Relaxed structures: Nb2Mo5

A uniaxial stress strained Nb2Mo5 along [100]. Positive strain is tensile. The atoms and the rest of the lattice relaxed, so that the only stress is the imposed one.

Nb2Mo5 (Fmmm), relaxed in PBEsol (VASP):
{"group": "Fmmm", "cell": {"a": 3.163, "b": 4.5, "c": 31.239}, "sites": [["Mo", "4a", 0, 0, 0], ["Mo", "8i", 0, 0, 0.2846], ["Mo", "8i", 0, 0, 0.4304], ["Nb", "8i", 0, 0, 0.1426]]}

Nb2Mo5 (Fmmm), -2% uniaxial strain along [100], relaxed in PBEsol (VASP):
{"group": "Fmmm", "cell": {"a": 3.1, "b": 4.52, "c": 31.438}, "sites": [["Mo", "4a", 0, 0, 0], ["Mo", "8i", 0, 0, 0.2845], ["Mo", "8i", 0, 0, 0.4305], ["Nb", "8i", 0, 0, 0.1425]]}

Nb2Mo5 (Fmmm), -1% uniaxial strain along [100], relaxed in PBEsol (VASP):
{"group": "Fmmm", "cell": {"a": 3.132, "b": 4.51, "c": 31.338}, "sites": [["Mo", "4a", 0, 0, 0], ["Mo", "8i", 0, 0, 0.2845], ["Mo", "8i", 0, 0, 0.4304], ["Nb", "8i", 0, 0, 0.1425]]}

Nb2Mo5 (Fmmm), +1% uniaxial strain along [100], relaxed in PBEsol (VASP):
{"group": "Fmmm", "cell": {"a": 3.195, "b": 4.489, "c": 31.145}, "sites": [["Mo", "4a", 0, 0, 0], ["Mo", "8i", 0, 0, 0.2846], ["Mo", "8i", 0, 0, 0.4304], ["Nb", "8i", 0, 0, 0.1426]]}

Nb2Mo5 (Fmmm), +2% uniaxial strain along [100], relaxed in PBEsol (VASP):
{"group": "Fmmm", "cell": {"a": 3.226, "b": 4.479, "c": 31.058}, "sites": [["Mo", "4a", 0, 0, 0], ["Mo", "8i", 0, 0, 0.2846], ["Mo", "8i", 0, 0, 0.4304], ["Nb", "8i", 0, 0, 0.1426]]}

Nb2Mo5 (Fmmm), +2% uniaxial strain along [100], other dimensions held, relaxed in PBEsol (VASP):
{"group": "Fmmm", "cell": {"a": 3.226, "b": 4.5, "c": 31.239}, "sites": [["Mo", "4a", 0, 0, 0], ["Mo", "8i", 0, 0, 0.2846], ["Mo", "8i", 0, 0, 0.4305], ["Nb", "8i", 0, 0, 0.1426]]}
